Relaxed structures: PdGaO2

In PdGaO2, a fraction x of the Ga atoms was replaced by Al. Every composition used one cell of 12 atoms with 3 of these sites, and the atoms and the lattice relaxed.

PdGaO2 (started in R-3m), relaxed in MS-B86bl (VASP):
{"group": "C2/m", "cell": {"a": 5.123, "b": 2.951, "c": 6.337, "beta": 105.77}, "sites": [["Ga", "2d", 0, 0.5, 0.5], ["O", "4i", 0.1104, 0, 0.332], ["Pd", "2a", 0, 0, 0]]}

PdGaO2 (R-3m), relaxed in optB88-vdW (SIESTA):
{"group": "R-3m", "cell": {"a": 2.977, "c": 18.43}, "sites": [["Ga", "3b", 0, 0, 0.5], ["O", "6c", 0, 0, 0.1106], ["Pd", "3a", 0, 0, 0]]}

Pd3AlGa2O6 (C2/m), relaxed in PBEsol (our DFT code):
{"group": "C2/m", "cell": {"a": 5.012, "b": 8.682, "c": 6.243, "beta": 105.53}, "sites": [["Al", "2d", 0, 0.5, 0.5], ["Ga", "4h", 0, 0.1666, 0.5], ["O", "4i", 0.1221, 0, 0.3335], ["O", "8j", 0.1056, 0.3387, 0.3335], ["Pd", "2a", 0, 0, 0], ["Pd", "4g", 0, 0.3362, 0]]}

Pd3AlGa2O6 (C2/m), relaxed in MS-B86bl (VASP):
{"group": "C2/m", "cell": {"a": 5.057, "b": 8.751, "c": 6.285, "beta": 105.63}, "sites": [["Al", "2d", 0, 0.5, 0.5], ["Ga", "4h", 0, 0.167, 0.5], ["O", "4i", 0.1225, 0, 0.3343], ["O", "8j", 0.1056, 0.3389, 0.3342], ["Pd", "2a", 0, 0, 0], ["Pd", "4g", 0, 0.3364, 0]]}

Pd3AlGa2O6 (C2/m), relaxed in HSE06 (our DFT code):
{"group": "C2/m", "cell": {"a": 5.027, "b": 8.708, "c": 6.224, "beta": 105.63}, "sites": [["Al", "2d", 0, 0.5, 0.5], ["Ga", "4h", 0, 0.1667, 0.5], ["O", "4i", 0.122, 0, 0.3344], ["O", "8j", 0.1061, 0.3385, 0.3344], ["Pd", "2a", 0, 0, 0], ["Pd", "4g", 0, 0.3363, 0]]}

Pd3AlGa2O6 (C2/m), relaxed in optB88-vdW (SIESTA):
{"group": "C2/m", "cell": {"a": 5.094, "b": 8.824, "c": 6.333, "beta": 105.58}, "sites": [["Al", "2d", 0, 0.5, 0.5], ["Ga", "4h", 0, 0.1666, 0.5], ["O", "4i", 0.1234, 0, 0.334], ["O", "8j", 0.1051, 0.3393, 0.334], ["Pd", "2a", 0, 0, 0], ["Pd", "4g", 0, 0.3364, 0]]}

Pd3Al2GaO6 (C2/m), relaxed in PBEsol (our DFT code):
{"group": "C2/m", "cell": {"a": 4.956, "b": 8.585, "c": 6.205, "beta": 105.45}, "sites": [["Al", "4h", 0, 0.3333, 0.5], ["Ga", "2c", 0, 0, 0.5], ["O", "4i", 0.1007, 0.5, 0.3357], ["O", "8j", 0.1174, 0.1721, 0.3357], ["Pd", "2b", 0, 0.5, 0], ["Pd", "4g", 0, 0.1693, 0]]}

Pd3Al2GaO6 (C2/m), relaxed in HSE06 (our DFT code):
{"group": "C2/m", "cell": {"a": 4.967, "b": 8.603, "c": 6.189, "beta": 105.53}, "sites": [["Al", "4h", 0, 0.3333, 0.5], ["Ga", "2c", 0, 0, 0.5], ["O", "4i", 0.1013, 0.5, 0.3363], ["O", "8j", 0.1175, 0.1719, 0.3364], ["Pd", "2b", 0, 0.5, 0], ["Pd", "4g", 0, 0.1693, 0]]}

PdAlO2 (started in R-3m), relaxed in optB88-vdW (SIESTA):
{"group": "C2/m", "cell": {"a": 4.964, "b": 2.866, "c": 6.248, "beta": 105.37}, "sites": [["Al", "2d", 0, 0.5, 0.5], ["O", "4i", 0.1128, 0, 0.3387], ["Pd", "2a", 0, 0, 0]]}
